Relaxed structures: W2MoTe6

One point defect at a time was put into W2MoTe6: Te vacancy (site 1 of 6); Te vacancy (site 6 of 6); Mo-on-W antisite (site 1 of 2). The perfect cell has 36 atoms. Its lattice was held, and the atoms relaxed.

W2MoTe6 (P3m1), relaxed in r2SCAN+rVV10:
{"group": "P3m1", "cell": {"a": 3.538, "c": 22.056}, "sites": [["Mo", "1a", 0, 0, 0.3578], ["Te", "1a", 0, 0, 0.5982], ["Te", "1a", 0, 0, 0.7615], ["Te", "1b", "1/3", "2/3", 0.0838], ["Te", "1b", "1/3", "2/3", 0.2764], ["Te", "1b", "1/3", "2/3", 0.4393], ["Te", "1b", "1/3", "2/3", 0.9205], ["W", "1a", 0, 0, 0.0022], ["W", "1b", "1/3", "2/3", 0.6799]]}

W2MoTe6 (P3m1), relaxed in rVV10:
{"group": "P3m1", "cell": {"a": 3.595, "c": 22.013}, "sites": [["Mo", "1a", 0, 0, 0.3563], ["Te", "1a", 0, 0, 0.5966], ["Te", "1a", 0, 0, 0.7631], ["Te", "1c", "2/3", "1/3", 0.087], ["Te", "1c", "2/3", "1/3", 0.2733], ["Te", "1c", "2/3", "1/3", 0.4393], ["Te", "1c", "2/3", "1/3", 0.9205], ["W", "1a", 0, 0, 0.0037], ["W", "1c", "2/3", "1/3", 0.6798]]}

A neutral Te vacancy (site 1 of 6) in W2MoTe6 (P3m1), 36-atom cell, relaxed in r2SCAN+rVV10:
{"group": "P3m1", "cell": {"a": 7.076, "c": 22.056}, "sites": [["Mo", "1a", 0, 0, 0.6424], ["Mo", "3d", 0.5002, 0.0003, 0.6426], ["Te", "1a", 0, 0, 0.4087], ["Te", "1c", "2/3", "1/3", 0.0804], ["Te", "1c", "2/3", "1/3", 0.5609], ["Te", "1c", "2/3", "1/3", 0.7241], ["Te", "1c", "2/3", "1/3", 0.9172], ["Te", "3d", 0.0003, 0.5002, 0.2383], ["Te", "3d", 0.0086, 0.5043, 0.397], ["Te", "3d", 0.1662, 0.3324, 0.0803], ["Te", "3d", 0.1666, 0.3331, 0.7239], ["Te", "3d", 0.1669, 0.3338, 0.917], ["Te", "3d", 0.167, 0.334, 0.5612], ["W", "1a", 0, 0, 0.9984], ["W", "1c", "2/3", "1/3", 0.3186], ["W", "3d", 0.0002, 0.5001, 0.9988], ["W", "3d", 0.1492, 0.2983, 0.3188]]}

A neutral Te vacancy (site 1 of 6) in W2MoTe6 (P3m1), 36-atom cell, relaxed in rVV10:
{"group": "P3m1", "cell": {"a": 7.19, "c": 22.013}, "sites": [["Mo", "1a", 0, 0, 0.6439], ["Mo", "3d", 0.5003, 0.0005, 0.6442], ["Te", "1a", 0, 0, 0.4122], ["Te", "1c", "2/3", "1/3", 0.0806], ["Te", "1c", "2/3", "1/3", 0.5607], ["Te", "1c", "2/3", "1/3", 0.7273], ["Te", "1c", "2/3", "1/3", 0.9143], ["Te", "3d", 0.0012, 0.5006, 0.2365], ["Te", "3d", 0.0087, 0.5044, 0.3975], ["Te", "3d", 0.1661, 0.3322, 0.0806], ["Te", "3d", 0.1665, 0.3331, 0.7271], ["Te", "3d", 0.1669, 0.3338, 0.914], ["Te", "3d", 0.1671, 0.3343, 0.5612], ["W", "1a", 0, 0, 0.997], ["W", "1c", "2/3", "1/3", 0.318], ["W", "3d", 0.0003, 0.5002, 0.9974], ["W", "3d", 0.1452, 0.2903, 0.3183]]}

A neutral Te vacancy (site 6 of 6) in W2MoTe6 (P3m1), 36-atom cell, relaxed in r2SCAN+rVV10 (doubtful: the k-mesh, or the interpolation on it, may be too coarse):
{"group": "P3m1", "cell": {"a": 7.076, "c": 22.056}, "sites": [["Mo", "1b", "1/3", "2/3", 0.6447], ["Mo", "3d", 0.3328, 0.1664, 0.6448], ["Te", "1a", 0, 0, 0.09], ["Te", "1a", 0, 0, 0.5633], ["Te", "1a", 0, 0, 0.7268], ["Te", "1b", "1/3", "2/3", 0.2389], ["Te", "1b", "1/3", "2/3", 0.403], ["Te", "3d", 0.0001, 0.5, 0.726], ["Te", "3d", 0.3331, 0.1665, 0.4026], ["Te", "3d", 0.3345, 0.1672, 0.2395], ["Te", "3d", 0.5001, 0.0002, 0.5633], ["Te", "3d", 0.5023, 0.0046, 0.9147], ["Te", "3d", 0.5056, 0.0112, 0.0702], ["W", "1a", 0, 0, 0.3208], ["W", "1b", "1/3", "2/3", 0.9934], ["W", "3d", 0.001, 0.5005, 0.3211], ["W", "3d", 0.2712, 0.1356, 0.9937]]}

A neutral Te vacancy (site 6 of 6) in W2MoTe6 (P3m1), 36-atom cell, relaxed in rVV10 (doubtful: the k-mesh, or the interpolation on it, may be too coarse):
{"group": "P3m1", "cell": {"a": 7.19, "c": 22.013}, "sites": [["Mo", "1b", "1/3", "2/3", 0.6461], ["Mo", "3d", 0.3325, 0.1663, 0.6464], ["Te", "1a", 0, 0, 0.091], ["Te", "1a", 0, 0, 0.5632], ["Te", "1a", 0, 0, 0.7302], ["Te", "1b", "1/3", "2/3", 0.237], ["Te", "1b", "1/3", "2/3", 0.4046], ["Te", "3d", 0.0001, 0.5, 0.7291], ["Te", "3d", 0.3331, 0.1665, 0.4041], ["Te", "3d", 0.3348, 0.1674, 0.2379], ["Te", "3d", 0.5001, 0.0003, 0.5633], ["Te", "3d", 0.5026, 0.0052, 0.9114], ["Te", "3d", 0.5054, 0.0108, 0.0698], ["W", "1a", 0, 0, 0.3207], ["W", "1b", "1/3", "2/3", 0.9914], ["W", "3d", 0.0015, 0.5007, 0.321], ["W", "3d", 0.2674, 0.1337, 0.9918]]}

A neutral Mo-on-W antisite (site 1 of 2) in W2MoTe6 (P3m1), 36-atom cell, relaxed in r2SCAN+rVV10:
{"group": "P3m1", "cell": {"a": 7.076, "c": 22.056}, "sites": [["Mo", "1a", 0, 0, 0.6422], ["Mo", "1a", 0, 0, 0.9978], ["Mo", "3d", 0.5, 0, 0.6422], ["Te", "1a", 0, 0, 0.2385], ["Te", "1a", 0, 0, 0.4017], ["Te", "1c", "2/3", "1/3", 0.0792], ["Te", "1c", "2/3", "1/3", 0.5607], ["Te", "1c", "2/3", "1/3", 0.7236], ["Te", "1c", "2/3", "1/3", 0.9165], ["Te", "3d", 0, 0.5, 0.4017], ["Te", "3d", 0, 0.5, 0.2385], ["Te", "3d", 0.1665, 0.333, 0.9162], ["Te", "3d", 0.1665, 0.333, 0.0795], ["Te", "3d", 0.1667, 0.3333, 0.5607], ["Te", "3d", 0.1667, 0.3333, 0.7236], ["W", "1c", "2/3", "1/3", 0.3201], ["W", "3d", 0.0011, 0.5005, 0.9978], ["W", "3d", 0.1667, 0.3333, 0.3201]]}

A neutral Mo-on-W antisite (site 1 of 2) in W2MoTe6 (P3m1), 36-atom cell, relaxed in rVV10:
{"group": "P3m1", "cell": {"a": 7.19, "c": 22.013}, "sites": [["Mo", "1a", 0, 0, 0.6437], ["Mo", "1a", 0, 0, 0.9962], ["Mo", "3d", 0.5, 0, 0.6437], ["Te", "1a", 0, 0, 0.2369], ["Te", "1a", 0, 0, 0.4034], ["Te", "1c", "2/3", "1/3", 0.0792], ["Te", "1c", "2/3", "1/3", 0.5608], ["Te", "1c", "2/3", "1/3", 0.7267], ["Te", "1c", "2/3", "1/3", 0.9133], ["Te", "3d", 0, 0.5, 0.2369], ["Te", "3d", 0.1665, 0.3329, 0.913], ["Te", "3d", 0.1665, 0.333, 0.0795], ["Te", "3d", "1/6", 0.3333, 0.5608], ["Te", "3d", 0.1667, 0.3333, 0.7267], ["Te", "3d", 0.5, 0, 0.4034], ["W", "1c", "2/3", "1/3", 0.3201], ["W", "3d", 0.0012, 0.5006, 0.9962], ["W", "3d", 0.1667, 0.3333, 0.3201]]}
